Relaxed structures: Nb2Pt3S6Se4

In Nb2Pt3S6Se4, one Nb atom in 6 (next to 6 S) was replaced by Al, Cr or Ta. All runs used one cell of 45 atoms, in which the atoms and the lattice relaxed.

Nb2Pt3S6Se4 (P3m1), relaxed in r2SCAN+rVV10 (our DFT code):
{"group": "P3m1", "cell": {"a": 3.539, "c": 28.222}, "sites": [["Nb", "1a", 0, 0, 0.2085], ["Nb", "1a", 0, 0, 0.9958], ["Pt", "1a", 0, 0, 0.4112], ["Pt", "1a", 0, 0, 0.5939], ["Pt", "1a", 0, 0, 0.7906], ["S", "1b", "1/3", "2/3", 0.3673], ["S", "1b", "1/3", "2/3", 0.5503], ["S", "1b", "1/3", "2/3", 0.9441], ["S", "1c", "2/3", "1/3", 0.0476], ["S", "1c", "2/3", "1/3", 0.4548], ["S", "1c", "2/3", "1/3", 0.6378], ["Se", "1b", "1/3", "2/3", 0.1509], ["Se", "1b", "1/3", "2/3", 0.7408], ["Se", "1c", "2/3", "1/3", 0.266], ["Se", "1c", "2/3", "1/3", 0.8404]]}

Nb2Pt3S6Se4 (P3m1), relaxed in vdW-DF3-opt2 (Quantum ESPRESSO):
{"group": "P3m1", "cell": {"a": 3.549, "c": 27.417}, "sites": [["Nb", "1a", 0, 0, 0.2098], ["Nb", "1a", 0, 0, 0.9948], ["Pt", "1a", 0, 0, 0.4135], ["Pt", "1a", 0, 0, 0.5934], ["Pt", "1a", 0, 0, 0.7885], ["S", "1b", "1/3", "2/3", 0.368], ["S", "1b", "1/3", "2/3", 0.5482], ["S", "1b", "1/3", "2/3", 0.9414], ["S", "1c", "2/3", "1/3", 0.0483], ["S", "1c", "2/3", "1/3", 0.4586], ["S", "1c", "2/3", "1/3", 0.6389], ["Se", "1b", "1/3", "2/3", 0.1501], ["Se", "1b", "1/3", "2/3", 0.7368], ["Se", "1c", "2/3", "1/3", 0.2693], ["Se", "1c", "2/3", "1/3", 0.8404]]}

Al substituting for Nb (next to 6 S) in Nb2Pt3S6Se4 (P3m1), 1 in 6, relaxed in r2SCAN+rVV10 (our DFT code):
{"group": "P31m", "cell": {"a": 6.157, "c": 27.957}, "sites": [["Al", "1a", 0, 0, 0.004], ["Nb", "1a", 0, 0, 0.7922], ["Nb", "2b", "1/3", "2/3", 0.0046], ["Nb", "2b", "1/3", "2/3", 0.7922], ["Pt", "1a", 0, 0, 0.209], ["Pt", "1a", 0, 0, 0.4057], ["Pt", "1a", 0, 0, 0.5886], ["Pt", "2b", "1/3", "2/3", 0.2092], ["Pt", "2b", "1/3", "2/3", 0.4057], ["Pt", "2b", "1/3", "2/3", 0.5886], ["S", "3c", 0, 0.3257, 0.9552], ["S", "3c", 0, 0.3333, 0.5449], ["S", "3c", 0, 0.3333, 0.3618], ["S", "3c", 0, 0.6667, 0.6325], ["S", "3c", 0, 0.6667, 0.4495], ["S", "3c", 0, 0.6746, 0.0536], ["Se", "3c", 0, 0.3333, 0.7344], ["Se", "3c", 0, 0.3335, 0.1591], ["Se", "3c", 0, 0.6666, 0.85], ["Se", "3c", 0, 0.6668, 0.259]]}

Al substituting for Nb (next to 6 S) in Nb2Pt3S6Se4 (P3m1), 1 in 6, relaxed in rVV10 (our DFT code):
{"group": "P31m", "cell": {"a": 6.272, "c": 27.616}, "sites": [["Al", "1a", 0, 0, 0.005], ["Nb", "1a", 0, 0, 0.792], ["Nb", "2b", "1/3", "2/3", 0.0058], ["Nb", "2b", "1/3", "2/3", 0.792], ["Pt", "1a", 0, 0, 0.2103], ["Pt", "1a", 0, 0, 0.4048], ["Pt", "1a", 0, 0, 0.5873], ["Pt", "2b", "1/3", "2/3", 0.2104], ["Pt", "2b", "1/3", "2/3", 0.4048], ["Pt", "2b", "1/3", "2/3", 0.5872], ["S", "3c", 0, 0.3264, 0.9556], ["S", "3c", 0, 0.3333, 0.3596], ["S", "3c", 0, 0.3333, 0.5423], ["S", "3c", 0, 0.6667, 0.4499], ["S", "3c", 0, 0.6667, 0.6325], ["S", "3c", 0, 0.6736, 0.0555], ["Se", "3c", 0, 0.3332, 0.1586], ["Se", "3c", 0, 0.3333, 0.7327], ["Se", "3c", 0, 0.6666, 0.8513], ["Se", "3c", 0, 0.6667, 0.2619]]}

Cr substituting for Nb (next to 6 S) in Nb2Pt3S6Se4 (P3m1), 1 in 6, spin-polarized, relaxed in r2SCAN+rVV10 (our DFT code):
{"group": "P31m", "cell": {"a": 6.14, "c": 28.118}, "sites": [["Cr", "1a", 0, 0, 0.0041], ["Nb", "1a", 0, 0, 0.7925], ["Nb", "2b", "1/3", "2/3", 0.0044], ["Nb", "2b", "1/3", "2/3", 0.7925], ["Pt", "1a", 0, 0, 0.2086], ["Pt", "1a", 0, 0, 0.4055], ["Pt", "1a", 0, 0, 0.589], ["Pt", "2b", "1/3", "2/3", 0.2088], ["Pt", "2b", "1/3", "2/3", 0.4055], ["Pt", "2b", "1/3", "2/3", 0.589], ["S", "3c", 0, 0.3261, 0.9545], ["S", "3c", 0, 0.3333, 0.5453], ["S", "3c", 0, 0.3334, 0.3617], ["S", "3c", 0, 0.6667, 0.6329], ["S", "3c", 0, 0.6667, 0.4492], ["S", "3c", 0, 0.6736, 0.0539], ["Se", "3c", 0, 0.3333, 0.7349], ["Se", "3c", 0, 0.3336, 0.1588], ["Se", "3c", 0, 0.6667, 0.8502], ["Se", "3c", 0, 0.6669, 0.2585]]}

Cr substituting for Nb (next to 6 S) in Nb2Pt3S6Se4 (P3m1), 1 in 6, spin-polarized, relaxed in rVV10 (our DFT code):
{"group": "P31m", "cell": {"a": 6.249, "c": 27.747}, "sites": [["Cr", "1a", 0, 0, 0.0052], ["Nb", "1a", 0, 0, 0.7923], ["Nb", "2b", "1/3", "2/3", 0.0054], ["Nb", "2b", "1/3", "2/3", 0.7923], ["Pt", "1a", 0, 0, 0.2097], ["Pt", "1a", 0, 0, 0.405], ["Pt", "1a", 0, 0, 0.5876], ["Pt", "2b", "1/3", "2/3", 0.2099], ["Pt", "2b", "1/3", "2/3", 0.405], ["Pt", "2b", "1/3", "2/3", 0.5876], ["S", "3c", 0, 0.3252, 0.9549], ["S", "3c", 0, 0.3333, 0.5426], ["S", "3c", 0, 0.3333, 0.3597], ["S", "3c", 0, 0.6667, 0.6328], ["S", "3c", 0, 0.6667, 0.45], ["S", "3c", 0, 0.6739, 0.0558], ["Se", "3c", 0, 0.3333, 0.7331], ["Se", "3c", 0, 0.3335, 0.158], ["Se", "3c", 0, 0.6668, 0.8515], ["Se", "3c", 0, 0.6668, 0.2614]]}

Ta substituting for Nb (next to 6 S) in Nb2Pt3S6Se4 (P3m1), 1 in 6, relaxed in r2SCAN+rVV10 (our DFT code) (doubtful):
{"group": "P31m", "cell": {"a": 6.127, "c": 28.344}, "sites": [["Nb", "1a", 0, 0, 0.7915], ["Nb", "2b", "1/3", "2/3", 0.0042], ["Nb", "2b", "1/3", "2/3", 0.7914], ["Pt", "1a", 0, 0, 0.2097], ["Pt", "1a", 0, 0, 0.406], ["Pt", "1a", 0, 0, 0.5886], ["Pt", "2b", "1/3", "2/3", 0.2098], ["Pt", "2b", "1/3", "2/3", 0.406], ["Pt", "2b", "1/3", "2/3", 0.5886], ["S", "3c", 0, 0.3291, 0.9528], ["S", "3c", 0, 0.3333, 0.5452], ["S", "3c", 0, 0.3334, 0.3624], ["S", "3c", 0, 0.6667, 0.6323], ["S", "3c", 0, 0.6667, 0.4495], ["S", "3c", 0, 0.6708, 0.0554], ["Se", "3c", 0, 0.3333, 0.7342], ["Se", "3c", 0, 0.3334, 0.1601], ["Se", "3c", 0, 0.6666, 0.8488], ["Se", "3c", 0, 0.6667, 0.2593], ["Ta", "1a", 0, 0, 0.0041]]}

Ta substituting for Nb (next to 6 S) in Nb2Pt3S6Se4 (P3m1), 1 in 6, relaxed in rVV10 (our DFT code):
{"group": "P31m", "cell": {"a": 6.24, "c": 27.936}, "sites": [["Nb", "1a", 0, 0, 0.7908], ["Nb", "2b", "1/3", "2/3", 0.005], ["Nb", "2b", "1/3", "2/3", 0.7908], ["Pt", "1a", 0, 0, 0.2111], ["Pt", "1a", 0, 0, 0.4056], ["Pt", "1a", 0, 0, 0.5875], ["Pt", "2b", "1/3", "2/3", 0.2112], ["Pt", "2b", "1/3", "2/3", 0.4056], ["Pt", "2b", "1/3", "2/3", 0.5875], ["S", "3c", 0, 0.3291, 0.9526], ["S", "3c", 0, 0.3333, 0.5427], ["S", "3c", 0, 0.3334, 0.3606], ["S", "3c", 0, 0.6667, 0.6325], ["S", "3c", 0, 0.6667, 0.4505], ["S", "3c", 0, 0.6708, 0.0573], ["Se", "3c", 0, 0.3333, 0.7319], ["Se", "3c", 0, 0.3334, 0.1596], ["Se", "3c", 0, 0.6666, 0.8497], ["Se", "3c", 0, 0.6667, 0.2625], ["Ta", "1a", 0, 0, 0.0048]]}

Ta substituting for Nb (next to 6 S) in Nb2Pt3S6Se4 (P3m1), 1 in 6, relaxed in vdW-DF3-opt2 (Quantum ESPRESSO):
{"group": "P31m", "cell": {"a": 6.147, "c": 27.466}, "sites": [["Nb", "1a", 0, 0, 0.7897], ["Nb", "2b", "1/3", "2/3", 0.0046], ["Nb", "2b", "1/3", "2/3", 0.7896], ["Pt", "1a", 0, 0, 0.2117], ["Pt", "1a", 0, 0, 0.4073], ["Pt", "1a", 0, 0, 0.5867], ["Pt", "2b", "1/3", "2/3", 0.2118], ["Pt", "2b", "1/3", "2/3", 0.4073], ["Pt", "2b", "1/3", "2/3", 0.5867], ["S", "3c", 0, 0.3297, 0.9514], ["S", "3c", 0, 0.3333, 0.5417], ["S", "3c", 0, 0.3334, 0.3619], ["S", "3c", 0, 0.6667, 0.6321], ["S", "3c", 0, 0.6667, 0.4524], ["S", "3c", 0, 0.6702, 0.0578], ["Se", "3c", 0, 0.3333, 0.7302], ["Se", "3c", 0, 0.3334, 0.1599], ["Se", "3c", 0, "2/3", 0.8492], ["Se", "3c", 0, 0.6667, 0.2633], ["Ta", "1a", 0, 0, 0.0045]]}
